Relaxed structures: Ni3S

Shear strain was applied to Ni3S between [010] and [100]. The strain is the decrease of the right angle between them, in hundredths of a radian. Only the atoms relaxed in the strained cells.

Ni3S (C2/m), relaxed in PBEsol (VASP):
{"group": "C2/m", "cell": {"a": 7.862, "b": 3.474, "c": 6.884, "beta": 103.29}, "sites": [["Ni", "4i", 0.0152, 0, 0.3205], ["Ni", "4i", 0.1647, 0.5, 0.5534], ["Ni", "4i", 0.1907, 0.5, 0.1882], ["S", "4i", 0.1041, 0.5, 0.8452]]}

Ni3S (C2/m), +1.8% shear strain between [010] and [100], relaxed in r2SCAN (VASP):
{"group": "P-1", "cell": {"a": 3.51, "b": 4.299, "c": 6.93, "alpha": 102.48, "beta": 90.24, "gamma": 113.06}, "sites": [["Ni", "2i", 0.0131, 0.0282, 0.3224], ["Ni", "2i", 0.3169, 0.6253, 0.8112], ["Ni", "2i", 0.3334, 0.6688, 0.4471], ["S", "2i", 0.3979, 0.794, 0.159]]}

Ni3S (C2/m), +1.8% shear strain between [010] and [100], relaxed in PBEsol (VASP):
{"group": "P-1", "cell": {"a": 3.474, "b": 4.269, "c": 6.884, "alpha": 102.12, "beta": 90.24, "gamma": 112.98}, "sites": [["Ni", "2i", 0.014, 0.0304, 0.3205], ["Ni", "2i", 0.3132, 0.6187, 0.8118], ["Ni", "2i", 0.3344, 0.6707, 0.4466], ["S", "2i", 0.3964, 0.792, 0.1548]]}

Ni3S (C2/m), +3.6% shear strain between [010] and [100], relaxed in r2SCAN (VASP):
{"group": "P-1", "cell": {"a": 3.511, "b": 4.271, "c": 6.93, "alpha": 102.47, "beta": 90.48, "gamma": 112.19}, "sites": [["Ni", "2i", 0.0121, 0.0283, 0.3223], ["Ni", "2i", 0.321, 0.6252, 0.8115], ["Ni", "2i", 0.3325, 0.6688, 0.4472], ["S", "2i", 0.3991, 0.7946, 0.159]]}

Ni3S (C2/m), +3.6% shear strain between [010] and [100], relaxed in PBEsol (VASP):
{"group": "P-1", "cell": {"a": 3.475, "b": 4.241, "c": 6.884, "alpha": 102.1, "beta": 90.47, "gamma": 112.11}, "sites": [["Ni", "2i", 0.0128, 0.0304, 0.3204], ["Ni", "2i", 0.3171, 0.6189, 0.8121], ["Ni", "2i", 0.3335, 0.6707, 0.4466], ["S", "2i", 0.3973, 0.7927, 0.1548]]}

Ni3S (C2/m), +5.4% shear strain between [010] and [100], relaxed in r2SCAN (VASP):
{"group": "P-1", "cell": {"a": 3.512, "b": 4.242, "c": 6.93, "alpha": 102.46, "beta": 90.72, "gamma": 111.32}, "sites": [["Ni", "2i", 0.0109, 0.0284, 0.3221], ["Ni", "2i", 0.3251, 0.6252, 0.8119], ["Ni", "2i", 0.3315, 0.6689, 0.4473], ["S", "2i", 0.4002, 0.7954, 0.1591]]}

Ni3S (C2/m), +5.4% shear strain between [010] and [100], relaxed in PBEsol (VASP):
{"group": "P-1", "cell": {"a": 3.476, "b": 4.213, "c": 6.884, "alpha": 102.09, "beta": 90.71, "gamma": 111.23}, "sites": [["Ni", "2i", 0.0115, 0.0304, 0.3203], ["Ni", "2i", 0.3209, 0.619, 0.8124], ["Ni", "2i", 0.3326, 0.6707, 0.4466], ["S", "2i", 0.3981, 0.7938, 0.1548]]}
